Triclinic B4N2AsP from first principles

This crystal was derived from B2NP (Cm; itself made from BN by substitution) by replacing 50% of the P by As in an ordered pattern.

r2SCAN+D3(BJ): meta-GGA DFT (VASP), gave the structure
PBE+D3(BJ): plane-wave DFT (Quantum ESPRESSO), relaxed for itself

Computing times, on virtual CPUs of a shared server
Method | k-points | One run
r2SCAN+D3(BJ) (VASP) | 12×8×8 | not given
r2SCAN+D3(BJ) (GPAW) | 12×8×8 | 12 min on 8 CPUs
PBE+D3(BJ) (Quantum ESPRESSO) | 12×8×8 | not given
r2SCAN (VASP) | 12×8×8 | not given
One run is the wall time to compute the 8-atom cell from scratch, at fixed geometry with those k-points, plus any analysis of its bands, orbitals and charges, which differs between methods.

The density of states is a broadened average over interpolated bands, and can be 20% or more from the value at the Fermi level itself. The formation energy's elemental references include orthorhombic P.

{"space_group": "P1 (No. 1)", "abc_angstrom": [3.271, 5.091, 5.48], "angles": [65.64, 77.43, 79.92], "sites": [["B", "1a", 0.9675, 0.972, 0.048], ["B", "1a", 0.4759, 0.4797, 0.0381], ["B", "1a", 0.6035, 0.0401, 0.4764], ["B", "1a", 0.1282, 0.5511, 0.4846], ["N", "1a", 0.6873, 0.1744, 0.1669], ["N", "1a", 0.1969, 0.6741, 0.1711], ["As", "1a", 0.0331, 0.1338, 0.6423], ["P", "1a", 0.5669, 0.6396, 0.6374]]}

Property | Method and value
Formation energy (eV/atom) | r2SCAN+D3(BJ) gives −0.290, PBE+D3(BJ) gives −0.236
Volume per atom (Å³) | r2SCAN+D3(BJ) gives 10.09, PBE+D3(BJ) gives 10.06
Density of states within 0.4 eV of E_F (states/eV per atom) | r2SCAN+D3(BJ) gives 0.11, PBE+D3(BJ) gives 0.14

It has no band gap in r2SCAN+D3(BJ).

Its r2SCAN+D3(BJ) energy of mixing from B2NP and B2NAs in the Cm structure is +6 meV/atom.